Relaxed structures: Nb3TiN4

The amount of C in Nb3TiN4 was varied, by putting it in place of one N atom (next to 6 Nb) in cells of 32 and 8 atoms. In each cell the atoms and the lattice relaxed.

C substituting for N (next to 6 Nb) in Nb3TiN4 (P-6m2), 6.25% C, relaxed in PBE (Quantum ESPRESSO):
{"group": "P3m1", "cell": {"a": 5.91, "c": 11.317}, "sites": [["C", "1a", 0, 0, 0.8733], ["N", "1a", 0, 0, 0.1273], ["N", "1a", 0, 0, 0.3786], ["N", "1a", 0, 0, 0.6206], ["N", "3d", 0.0002, 0.5001, 0.8733], ["N", "3d", 0.0004, 0.5002, 0.3785], ["N", "3d", 0.5009, 0.0019, 0.1276], ["N", "3d", 0.501, 0.002, 0.6206], ["Nb", "1c", "2/3", "1/3", 0], ["Nb", "1c", "2/3", "1/3", 0.2546], ["Nb", "1c", "2/3", "1/3", 0.7454], ["Nb", "3d", 0.1665, 0.3329, 0.9996], ["Nb", "3d", 0.1665, 0.3329, 0.7457], ["Nb", "3d", 0.1667, 0.3333, 0.2545], ["Ti", "1c", "2/3", "1/3", 0.5004], ["Ti", "3d", 0.1667, 0.3334, 0.5001]]}

C substituting for N (next to 6 Nb) in Nb3TiN4 (P-6m2), 25% C, relaxed in PBE (Quantum ESPRESSO):
8
Lattice="1.4865 2.5747 0 -2.9731 0 0 0 0 11.3078" pbc="T T T"
N -1.487 0.858 1.469
Nb 0 1.716 2.878
N -1.487 0.858 4.277
Ti 0 1.716 5.657
N -1.487 0.858 6.989
Nb 0 1.716 8.442
C -1.487 0.858 9.877
Nb 0 1.716 11.295
